Crystal record: NaLaSn2O6 (C2/m)

NaLaSn2O6 was derived from NaBiSn2O6 (C2/m; itself made from NaBiTi2O6 by substitution) by replacing Bi by La.

The geometry is from PBE (VASP, 520 eV cutoff) under symmetry constraints. Single-point runs followed with the hybrid HSE06@PBE (GPAW). Values from the machine-learned potential MACE-MPA-0 follow a separate relaxation.

Computing times, on virtual CPUs of a shared server
Method | k-points | One run
PBE (VASP) | 5×5×5 | not given
HSE06@PBE (GPAW) | 3×3×3 | 4.2 min on 4 CPUs
MACE-MPA-0 | n/a | under 1 s on 1 CPU
One run is the wall time to compute the 10-atom cell from scratch, at fixed geometry with those k-points, plus any analysis of its bands, orbitals and charges, which differs between methods.

Monoclinic, C2/m (No. 12), with a = 11.375 Å, b = 5.730 Å, c = 5.977 Å, β = 111.2°
O 4i (0.8446, 0, 0.153), 8j (0.1289, 0.253, 0.349)
Na 2d (0, 1/2, 1/2)
Sn 4i (0.2300, 0, 0.604)
La 2a (0, 0, 0)

Na has 4 O at 2.43 Å; La has 6 O at 2.26 to 2.53 Å; Sn has 5 O at 1.93 to 2.11 Å.

At 0 K, MACE-MPA-0 finds no imaginary vibration in a supercell of 80 atoms.

Property | Method and value
Band gap (eV) | PBE gives 2.35, HSE06@PBE gives 3.89
Formation energy (eV/atom) | PBE gives −2.027, MACE-MPA-0 gives −2.166
Volume per atom (Å³) | PBE gives 18.16, MACE-MPA-0 gives 17.90
Bulk modulus (GPa) | MACE-MPA-0 gives 47
Harmonic-mean electron mass (m_e) | PBE gives 0.453

In PBE the gap is indirect; the valence edge is mainly O p; the conduction edge is mainly O p, Sn s and O s.